Relaxed structures: GaAlPSb

In GaAlPSb, every Sb atom was replaced by N or Bi. Each began in the structure of GaAlPSb, and the atoms and the lattice relaxed within its symmetry.

GaAlPN (P-4m2), relaxed in mBEEF (VASP):
{"group": "P-4m2", "cell": {"a": 3.508, "c": 9.786}, "sites": [["Al", "2g", 0, 0.5, 0.1481], ["Ga", "2g", 0, 0.5, 0.6508], ["N", "2e", 0, 0, 0.2422], ["P", "1b", 0.5, 0.5, 0], ["P", "1c", 0.5, 0.5, 0.5]]}

GaAlPBi (P-4m2), relaxed in PBEsol (VASP):
{"group": "P-4m2", "cell": {"a": 4.146, "c": 11.85}, "sites": [["Al", "2g", 0, 0.5, 0.1077], ["Bi", "2e", 0, 0, 0.2509], ["Ga", "2g", 0, 0.5, 0.6076], ["P", "1b", 0.5, 0.5, 0], ["P", "1c", 0.5, 0.5, 0.5]]}

GaAlPBi (P-4m2), relaxed in mBEEF (VASP):
{"group": "P-4m2", "cell": {"a": 4.149, "c": 11.932}, "sites": [["Al", "2g", 0, 0.5, 0.1074], ["Bi", "2e", 0, 0, 0.2495], ["Ga", "2g", 0, 0.5, 0.6104], ["P", "1b", 0.5, 0.5, 0], ["P", "1c", 0.5, 0.5, 0.5]]}

GaAlPBi (P-4m2), held on the lattice of GaAlPSb, relaxed in r2SCAN (VASP):
{"group": "P-4m2", "cell": {"a": 4.102, "c": 11.649}, "sites": [["Al", "2g", 0, 0.5, 0.1077], ["Bi", "2e", 0, 0, 0.2505], ["Ga", "2g", 0, 0.5, 0.6077], ["P", "1b", 0.5, 0.5, 0], ["P", "1c", 0.5, 0.5, 0.5]]}

GaAlPBi (P-4m2), held on the lattice of GaAlPSb, relaxed in PBEsol (VASP):
{"group": "P-4m2", "cell": {"a": 4.093, "c": 11.615}, "sites": [["Al", "2g", 0, 0.5, 0.1072], ["Bi", "2e", 0, 0, 0.2508], ["Ga", "2g", 0, 0.5, 0.6071], ["P", "1b", 0.5, 0.5, 0], ["P", "1c", 0.5, 0.5, 0.5]]}

GaAlPBi (P-4m2), held on the lattice of GaAlPSb, relaxed in mBEEF (VASP):
{"group": "P-4m2", "cell": {"a": 4.103, "c": 11.606}, "sites": [["Al", "2g", 0, 0.5, 0.1077], ["Bi", "2e", 0, 0, 0.2508], ["Ga", "2g", 0, 0.5, 0.6076], ["P", "1b", 0.5, 0.5, 0], ["P", "1c", 0.5, 0.5, 0.5]]}
